Relaxed structures: AuScCl4

Hydrostatic pressure was applied to AuScCl4. The atoms and the lattice relaxed at each pressure.

AuScCl4 (C2/m), at 1.5 GPa, relaxed in PBE+D3(BJ) (VASP):
{"group": "C2/m", "cell": {"a": 11.286, "b": 3.696, "c": 6.855, "beta": 98.36}, "sites": [["Au", "2d", 0, 0.5, 0.5], ["Cl", "4i", 0.1177, 0, 0.337], ["Cl", "4i", 0.1323, 0.5, 0.9132], ["Sc", "2a", 0, 0, 0]]}

AuScCl4 (C2/m), at 3 GPa, relaxed in PBE+D3(BJ) (VASP):
{"group": "C2/m", "cell": {"a": 11.109, "b": 3.669, "c": 6.666, "beta": 99.52}, "sites": [["Au", "2d", 0, 0.5, 0.5], ["Cl", "4i", 0.1256, 0, 0.3445], ["Cl", "4i", 0.1338, 0.5, 0.9125], ["Sc", "2a", 0, 0, 0]]}

AuScCl4 (C2/m), at 6 GPa, relaxed in PBE+D3(BJ) (VASP):
{"group": "C2/m", "cell": {"a": 10.968, "b": 3.623, "c": 6.373, "beta": 100.16}, "sites": [["Au", "2d", 0, 0.5, 0.5], ["Cl", "4i", 0.1347, 0, 0.3532], ["Cl", "4i", 0.1362, 0.5, 0.912], ["Sc", "2a", 0, 0, 0]]}
